Relaxed structures: Nb5Pt3O

One point defect at a time was put into Nb5Pt3O: O vacancy; Pt-on-Nb antisite (8-fold site). The perfect cell has 36 atoms. Its lattice was held, and the atoms relaxed.

Nb5Pt3O (P63/mcm), relaxed in r2SCAN (VASP):
{"group": "P6_3/mcm", "cell": {"a": 8.003, "c": 5.027}, "sites": [["Nb", "4d", "1/3", "2/3", 0], ["Nb", "6g", 0, 0.2368, 0.25], ["O", "2b", 0, 0, 0], ["Pt", "6g", 0, 0.4046, 0.75]]}

Nb5Pt3O (P63/mcm), relaxed in PBEsol (Quantum ESPRESSO):
{"group": "P6_3/mcm", "cell": {"a": 7.942, "c": 4.992}, "sites": [["Nb", "4d", "1/3", "2/3", 0], ["Nb", "6g", 0, 0.236, 0.25], ["O", "2b", 0, 0, 0], ["Pt", "6g", 0, 0.4054, 0.75]]}

A neutral O vacancy in Nb5Pt3O (P63/mcm), 36-atom cell, relaxed in r2SCAN (VASP):
{"group": "P-31m", "cell": {"a": 8.003, "c": 10.054}, "sites": [["Nb", "2c", "1/3", "2/3", 0], ["Nb", "2d", "1/3", "2/3", 0.5], ["Nb", "4h", "1/3", "2/3", 0.2494], ["Nb", "6k", 0, 0.2365, 0.6209], ["Nb", "6k", 0, 0.2395, 0.1298], ["O", "1b", 0, 0, 0.5], ["O", "2e", 0, 0, 0.242], ["Pt", "6k", 0, 0.3988, 0.8781], ["Pt", "6k", 0, 0.4051, 0.3731]]}

A neutral O vacancy in Nb5Pt3O (P63/mcm), 36-atom cell, relaxed in PBEsol (Quantum ESPRESSO):
{"group": "P-31m", "cell": {"a": 7.942, "c": 9.983}, "sites": [["Nb", "2c", "1/3", "2/3", 0], ["Nb", "2d", "1/3", "2/3", 0.5], ["Nb", "4h", "1/3", "2/3", 0.2496], ["Nb", "6k", 0, 0.2352, 0.6223], ["Nb", "6k", 0, 0.2381, 0.129], ["O", "1b", 0, 0, 0.5], ["O", "2e", 0, 0, 0.2415], ["Pt", "6k", 0, 0.4012, 0.8772], ["Pt", "6k", 0, 0.4057, 0.374]]}

A neutral Pt-on-Nb antisite (8-fold site) in Nb5Pt3O (P63/mcm), 36-atom cell, relaxed in r2SCAN (VASP):
{"group": "P312", "cell": {"a": 8.003, "c": 10.054}, "sites": [["Nb", "1d", "1/3", "2/3", 0.5], ["Nb", "1e", "2/3", "1/3", 0], ["Nb", "1f", "2/3", "1/3", 0.5], ["Nb", "2h", "1/3", "2/3", 0.2538], ["Nb", "2i", "2/3", "1/3", 0.2501], ["Nb", "6l", 0.0026, 0.2402, 0.1219], ["Nb", "6l", 0.2368, 0.002, 0.6248], ["O", "1a", 0, 0, 0], ["O", "1b", 0, 0, 0.5], ["O", "2g", 0, 0, 0.2492], ["Pt", "1c", "1/3", "2/3", 0], ["Pt", "6l", 0.001, 0.4058, 0.3737], ["Pt", "6l", 0.4038, 0.0005, 0.875]]}

A neutral Pt-on-Nb antisite (8-fold site) in Nb5Pt3O (P63/mcm), 36-atom cell, relaxed in PBEsol (Quantum ESPRESSO):
{"group": "P312", "cell": {"a": 7.942, "c": 9.983}, "sites": [["Nb", "1d", "1/3", "2/3", 0.5], ["Nb", "1e", "2/3", "1/3", 0], ["Nb", "1f", "2/3", "1/3", 0.5], ["Nb", "2h", "1/3", "2/3", 0.2537], ["Nb", "2i", "2/3", "1/3", 0.25], ["Nb", "6l", 0.0016, 0.2389, 0.1229], ["Nb", "6l", 0.2358, 0.0015, 0.6249], ["O", "1a", 0, 0, 0], ["O", "1b", 0, 0, 0.5], ["O", "2g", 0, 0, 0.2493], ["Pt", "1c", "1/3", "2/3", 0], ["Pt", "6l", 0.0003, 0.4041, 0.8754], ["Pt", "6l", 0.0007, 0.4062, 0.3739]]}
